MgMnZnN3 (Cc)

The starting structure is that of CrZn2N3 (Cmc2_1), with half of the Zn replaced by Mg and Cr replaced by Mn in one ordered arrangement.

Method
Quantum ESPRESSO relaxed the cell in PBE, with GBRV 1.5 ultrasoft PBE pseudopotentials, cutoffs of 45 Ry for the orbitals and 360 Ry for the density, and Gaussian smearing of 0.1 eV. A copy was also relaxed with the machine-learned potential PET-OMat-S.

Computing times, on virtual CPUs of a shared server
Method | k-points | One run
PBE (Quantum ESPRESSO) | 7×7×6 | 3.5 min on 16 CPUs
PET-OMat-S | n/a | under 1 s on 1 CPU
One run is the wall time to compute the 12-atom cell from scratch, at fixed geometry with those k-points, plus any analysis of its bands, orbitals and charges, which differs between methods.

The formation energy's elemental references include antiferromagnetic fcc Mn. Bulk MgMnZnN3 was computed with parallel spins. At its relaxed geometry under PBE, one antiparallel start ends about 30 meV per magnetic atom higher, and no other order was tried.

Properties
Property | Method and value
Formation energy (eV/atom) | PBE gives −0.305, PET-OMat-S gives −0.353
Spin moment per atom (μB) | PBE gives 0.33
Volume per atom (Å³) | PBE gives 11.77, PET-OMat-S gives 11.76
Bulk modulus (GPa) | PET-OMat-S gives 136

It has no band gap in PBE, and the states at the Fermi level are mainly Mn d and N p. Local-orbital PBE in the program SIESTA disagrees on the formation energy, giving −0.519 eV/atom.

Stability
At 0 K, PET-OMat-S finds no imaginary vibration in a supercell of 24 atoms.

Structure
The crystal is monoclinic (Cc). Its primitive cell in extended XYZ format, in Å:
12
Lattice="0.0004 -2.8105 4.8523 0.0004 2.8105 4.8523 -5.1805 0 0.0007" pbc="T T T"
N -4.467 -1.81 3.426
N -4.514 -1.752 6.326
N -1.924 1.752 6.325
N -1.877 1.81 3.426
N -1.63 -0.738 4.807
N -4.22 0.738 4.807
Mg -2.403 -1.837 6.446
Mg -4.993 1.837 6.446
Mn -4.979 -0.932 4.853
Mn -2.388 0.932 4.853
Zn -2.438 -1.871 3.259
Zn -5.029 1.871 3.259